Crystal record: TaV3Mn2Os2 (I4mm)

TaV3Mn2Os2 was built from Ta2MnRu (P4/mmm) by replacing Ru by Os, then replacing 75% of the Ta by V in an ordered pattern.

Method
VASP relaxed the cell in r2SCAN, with PBE PAW potentials (V_sv, Mn_pv, Ta_pv, Os), a 500 eV cutoff, Gaussian smearing of 0.1 eV. A copy was also relaxed with PBEsol (VASP).

Computing times, on virtual CPUs of a shared Intel Xeon server
Method | k-points | One run
r2SCAN (VASP) | 9×9×9 | not given
r2SCAN (GPAW) | 9×9×9 | 11 min on 8 CPUs
PBEsol (VASP) | 9×9×9 | not given
MS-PBEl (VASP) | 9×9×9 | not given
RPA@r2SCAN (VASP) | n/a | not given
One run is the wall time to compute the 8-atom cell from scratch, at fixed geometry with those k-points, plus any analysis of its bands, orbitals and charges, which differs between methods. The RPA's time for a cell covers about twenty starts of its program, on the primitive cell and several k-meshes, which count as one run.

The properties listed below are for a state with no moment on Mn. The formation energy's elemental references include antiferromagnetic fcc Mn. The density of states is a broadened average over interpolated bands, and can be 20% or more from the value at the Fermi level itself.

Structure
The crystal is tetragonal (I4mm). Its primitive cell in JSON:
{"lattice_angstrom": [[-2.9744, 2.9744, 0.0], [-2.9744, -2.9744, 0.0], [2.9744, 0.0, 6.0091]], "species": ["Mn", "Mn", "Os", "Os", "V", "V", "V", "Ta"], "fractional": [[0.0038, 0.5038, 0.0075], [0.5038, 0.0038, 0.0075], [0.2453, 0.7453, 0.4906], [0.7453, 0.2453, 0.4906], [0.1193, 0.1193, 0.2386], [0.6155, 0.6155, 0.231], [0.3857, 0.3857, 0.7713], [0.8814, 0.8814, 0.7627]]}

Stability
At 0 K, the machine-learned potential MACE-MPA-0 finds no imaginary vibration in a supercell of 64 atoms. Its r2SCAN energy of mixing from Ta2MnOs and V2MnOs in the P4/mmm structure is +31 meV/atom. The RPA's numerical error is about 5 meV per atom in a crystal with a clear gap and 15 in one without, or at times three times that, so it doesn't resolve smaller differences. Its formation energies count from magnetic elements whose own energies can be 0.1 to 0.2 eV per atom off. Between two structures, the frozen 4f shell of Ta can add up to 5 meV per atom for each 1% by which their volumes differ. In RPA@r2SCAN (VASP), at the r2SCAN geometry, this crystal's formation energy from the elements is −0.284 eV/atom, and its energy of mixing from Ta2MnOs and V2MnOs in the P4/mmm structure is 16.7 meV/atom.

Properties
Formation energy (eV/atom): r2SCAN gives −0.233, PBEsol gives −0.269
Volume per atom (Å³): r2SCAN gives 13.29, PBEsol gives 13.05
Density of states within 0.4 eV of E_F (states/eV per atom): r2SCAN gives 0.87, PBEsol gives 1.05

It has no band gap in r2SCAN.